Relaxed structures: Sc2ZrTiCo4

Biaxial strain was applied to Sc2ZrTiCo4 in the (100) plane. Positive strain is tensile. Indices refer to the conventional cell of the ordered crystal (P4/mmm). On the cubic axes of the simpler crystal in which Zr and Ti aren't told apart, (100) is of the type {110}. The atoms and the rest of the lattice relaxed, so that the only stress is the imposed one.

Sc2ZrTiCo4 (P4/mmm), spin-polarized, relaxed in r2SCAN+rVV10 (doubtful):
{"group": "P4/mmm", "cell": {"a": 4.39, "c": 6.23}, "sites": [["Co", "4i", 0, 0.5, 0.2401], ["Sc", "1a", 0, 0, 0], ["Sc", "1d", 0.5, 0.5, 0.5], ["Ti", "1c", 0.5, 0.5, 0], ["Zr", "1b", 0, 0, 0.5]]}

Sc2ZrTiCo4 (P4/mmm), +1.2% biaxial strain in the (100) plane, spin-polarized, relaxed in r2SCAN (doubtful):
{"group": "Pmmm", "cell": {"a": 4.371, "b": 4.458, "c": 6.327}, "sites": [["Co", "2r", 0, 0.5, 0.2395], ["Co", "2s", 0.5, 0, 0.2408], ["Sc", "1a", 0, 0, 0], ["Sc", "1h", 0.5, 0.5, 0.5], ["Ti", "1f", 0.5, 0.5, 0], ["Zr", "1c", 0, 0, 0.5]]}

Sc2ZrTiCo4 (P4/mmm), +1.2% biaxial strain in the (100) plane, spin-polarized, relaxed in PBEsol:
{"group": "Pmmm", "cell": {"a": 4.275, "b": 4.375, "c": 6.225}, "sites": [["Co", "2r", 0, 0.5, 0.238], ["Co", "2s", 0.5, 0, 0.24], ["Sc", "1a", 0, 0, 0], ["Sc", "1h", 0.5, 0.5, 0.5], ["Ti", "1f", 0.5, 0.5, 0], ["Zr", "1c", 0, 0, 0.5]]}

Sc2ZrTiCo4 (P4/mmm), +1.2% biaxial strain in the (100) plane, spin-polarized, relaxed in r2SCAN+rVV10 (doubtful):
{"group": "Pmmm", "cell": {"a": 4.355, "b": 4.443, "c": 6.305}, "sites": [["Co", "2r", 0, 0.5, 0.2394], ["Co", "2s", 0.5, 0, 0.2406], ["Sc", "1a", 0, 0, 0], ["Sc", "1h", 0.5, 0.5, 0.5], ["Ti", "1f", 0.5, 0.5, 0], ["Zr", "1c", 0, 0, 0.5]]}

Sc2ZrTiCo4 (P4/mmm), +2.4% biaxial strain in the (100) plane, spin-polarized, relaxed in r2SCAN (doubtful):
{"group": "Pmmm", "cell": {"a": 4.337, "b": 4.511, "c": 6.402}, "sites": [["Co", "2r", 0, 0.5, 0.2387], ["Co", "2s", 0.5, 0, 0.2415], ["Sc", "1a", 0, 0, 0], ["Sc", "1h", 0.5, 0.5, 0.5], ["Ti", "1f", 0.5, 0.5, 0], ["Zr", "1c", 0, 0, 0.5]]}

Sc2ZrTiCo4 (P4/mmm), +2.4% biaxial strain in the (100) plane, spin-polarized, relaxed in PBEsol:
{"group": "Pmmm", "cell": {"a": 4.227, "b": 4.427, "c": 6.299}, "sites": [["Co", "2r", 0, 0.5, 0.2365], ["Co", "2s", 0.5, 0, 0.241], ["Sc", "1a", 0, 0, 0], ["Sc", "1h", 0.5, 0.5, 0.5], ["Ti", "1f", 0.5, 0.5, 0], ["Zr", "1c", 0, 0, 0.5]]}

Sc2ZrTiCo4 (P4/mmm), +2.4% biaxial strain in the (100) plane, spin-polarized, relaxed in r2SCAN+rVV10 (doubtful):
{"group": "Pmmm", "cell": {"a": 4.321, "b": 4.495, "c": 6.38}, "sites": [["Co", "2r", 0, 0.5, 0.2387], ["Co", "2s", 0.5, 0, 0.2413], ["Sc", "1a", 0, 0, 0], ["Sc", "1h", 0.5, 0.5, 0.5], ["Ti", "1f", 0.5, 0.5, 0], ["Zr", "1c", 0, 0, 0.5]]}

Sc2ZrTiCo4 (P4/mmm), +3.6% biaxial strain in the (100) plane, spin-polarized, relaxed in r2SCAN (doubtful):
{"group": "Pmmm", "cell": {"a": 4.303, "b": 4.564, "c": 6.477}, "sites": [["Co", "2r", 0, 0.5, 0.2379], ["Co", "2s", 0.5, 0, 0.2423], ["Sc", "1a", 0, 0, 0], ["Sc", "1h", 0.5, 0.5, 0.5], ["Ti", "1f", 0.5, 0.5, 0], ["Zr", "1c", 0, 0, 0.5]]}

Sc2ZrTiCo4 (P4/mmm), +3.6% biaxial strain in the (100) plane, spin-polarized, relaxed in PBEsol:
{"group": "Pmmm", "cell": {"a": 4.174, "b": 4.479, "c": 6.373}, "sites": [["Co", "2r", 0, 0.5, 0.2347], ["Co", "2s", 0.5, 0, 0.2421], ["Sc", "1a", 0, 0, 0], ["Sc", "1h", 0.5, 0.5, 0.5], ["Ti", "1f", 0.5, 0.5, 0], ["Zr", "1c", 0, 0, 0.5]]}

Sc2ZrTiCo4 (P4/mmm), +3.6% biaxial strain in the (100) plane, spin-polarized, relaxed in r2SCAN+rVV10 (doubtful):
{"group": "Pmmm", "cell": {"a": 4.286, "b": 4.548, "c": 6.455}, "sites": [["Co", "2r", 0, 0.5, 0.2378], ["Co", "2s", 0.5, 0, 0.2422], ["Sc", "1a", 0, 0, 0], ["Sc", "1h", 0.5, 0.5, 0.5], ["Ti", "1f", 0.5, 0.5, 0], ["Zr", "1c", 0, 0, 0.5]]}

Sc2ZrTiCo4 (P4/mmm), +3.6% biaxial strain in the (100) plane, other dimensions held, spin-polarized, relaxed in r2SCAN (doubtful):
{"group": "Pmmm", "cell": {"a": 4.405, "b": 4.564, "c": 6.477}, "sites": [["Co", "2r", 0, 0.5, 0.239], ["Co", "2s", 0.5, 0, 0.2419], ["Sc", "1a", 0, 0, 0], ["Sc", "1h", 0.5, 0.5, 0.5], ["Ti", "1f", 0.5, 0.5, 0], ["Zr", "1c", 0, 0, 0.5]]}

Sc2ZrTiCo4 (P4/mmm), +3.6% biaxial strain in the (100) plane, other dimensions held, spin-polarized, relaxed in PBEsol:
{"group": "Pmmm", "cell": {"a": 4.323, "b": 4.479, "c": 6.373}, "sites": [["Co", "2r", 0, 0.5, 0.2372], ["Co", "2s", 0.5, 0, 0.2414], ["Sc", "1a", 0, 0, 0], ["Sc", "1h", 0.5, 0.5, 0.5], ["Ti", "1f", 0.5, 0.5, 0], ["Zr", "1c", 0, 0, 0.5]]}

Sc2ZrTiCo4 (P4/mmm), +3.6% biaxial strain in the (100) plane, other dimensions held, spin-polarized, relaxed in r2SCAN+rVV10 (doubtful):
{"group": "Pmmm", "cell": {"a": 4.39, "b": 4.548, "c": 6.455}, "sites": [["Co", "2r", 0, 0.5, 0.239], ["Co", "2s", 0.5, 0, 0.2417], ["Sc", "1a", 0, 0, 0], ["Sc", "1h", 0.5, 0.5, 0.5], ["Ti", "1f", 0.5, 0.5, 0], ["Zr", "1c", 0, 0, 0.5]]}
